Ba2Au6In (Fm-3m)

Ba2Au6In was derived from Sr2Au6Sn (Fm-3m) by replacing Sn by In, then replacing Sr by Ba.

VASP relaxed the cell in r2SCAN, with PBE PAW potentials (In_d, Ba_sv_GW, Au), a 520 eV cutoff, Gaussian smearing of 0.1 eV. A copy was also relaxed with PBEsol (GPAW) and the machine-learned potential PET-MAD-S 1.6.

Computing times, on virtual CPUs of a shared Intel Xeon server
Method | k-points | One run
r2SCAN (VASP) | 5×5×5 | not given
r2SCAN (GPAW) | 5×5×5 | 1.7 min on 6 CPUs
PBEsol (GPAW) | 5×5×5 | 83 s on 2 CPUs
MS2 (VASP) | 5×5×5 | not given
PET-MAD-S 1.6 | n/a | under 1 s on 1 CPU
One run is the wall time to compute the 9-atom cell from scratch, at fixed geometry with those k-points, plus any analysis of its bands, orbitals and charges, which differs between methods.

The density of states is a broadened average over interpolated bands, and can be 20% or more from the value at the Fermi level itself.

Cubic, Fm-3m (No. 225), with a = 9.705 Å
Ba 8c (1/4, 1/4, 1/4)
In 4a (0, 0, 0)
Au 24e (0, 0, 0.287)

Property | Method and value
Formation energy (eV/atom) | r2SCAN gives −0.624, PBEsol gives −0.502, PET-MAD-S 1.6 gives −0.623
Volume per atom (Å³) | r2SCAN gives 25.39, PBEsol gives 24.61, PET-MAD-S 1.6 gives 25.20
Bulk modulus (GPa) | PET-MAD-S 1.6 gives 66
Density of states at E_F (states/eV per atom) | r2SCAN gives 0.24, PBEsol gives 0.28

It has no band gap in r2SCAN, and the states at the Fermi level are mainly Au p, Au d and Au s. With 7×7×7 k-points in place of 5×5×5, r2SCAN gives a density of states at E_F of 0.27 states/eV per atom.

At 0 K, PET-MAD-S 1.6 finds no imaginary vibration in a supercell of 72 atoms.